Trigonal W3ReFe8 from first principles

This crystal was derived from W3MoFe8 (P3m1; itself made from Fe2W by substitution) by replacing Mo by Re.

Method
VASP relaxed the cell in PBE, with PBE PAW potentials (Fe, W_sv, Re), a 500 eV cutoff, Gaussian smearing of 0.1 eV. That geometry also served for r2SCAN (VASP). A copy was also relaxed with the machine-learned potential SevenNet-0.

Computing times, on virtual CPUs of a shared server
Method | k-points | One run
PBE (VASP) | 8×8×4 | 2.7 min on 16 CPUs
r2SCAN (VASP) | 8×8×4 | 8.8 min on 8 CPUs
SevenNet-0 | n/a | under 1 s on 1 CPU
One run is the wall time to compute the 12-atom cell from scratch, at fixed geometry with those k-points, plus any analysis of its bands, orbitals and charges, which differs between methods.

The density of states is a broadened average over interpolated bands, and can be 20% or more from the value at the Fermi level itself. The spins were started parallel, and another order may lie lower.

Structure
The crystal is trigonal (P3m1). Its primitive cell in extended XYZ format, in Å:
12
Lattice="2.3271 0 4.0306 -4.6541 0 0 0 -7.7456 0" pbc="T T T"
Fe 0 -0.004 0
Fe 0 -3.877 0
Fe -3.464 -1.93 0.687
Fe 0 -5.812 1.372
Fe -1.139 -5.812 3.344
Fe -1.19 -1.93 0.687
Fe -2.327 -1.93 2.657
Fe 1.139 -5.812 3.344
Re -2.327 -4.379 1.344
W -2.327 -7.174 1.344
W 0 -3.392 2.687
W 0 -0.548 2.687

Stability
At 0 K, SevenNet-0 finds no imaginary vibration in a supercell of 48 atoms.

Properties
Property | Method and value
Formation energy (eV/atom) | SevenNet-0 gives −0.155
Spin moment per atom (μB) | r2SCAN gives 1.61
Volume per atom (Å³) | SevenNet-0 gives 12.03
Bulk modulus (GPa) | SevenNet-0 gives 259
Density of states within 0.4 eV of E_F (states/eV per atom) | r2SCAN gives 0.92

LDA in the program GPAW has no result, as it didn't converge within the allowed steps. Local-orbital PBE in the program CP2K has no result, as it didn't converge within the allowed steps.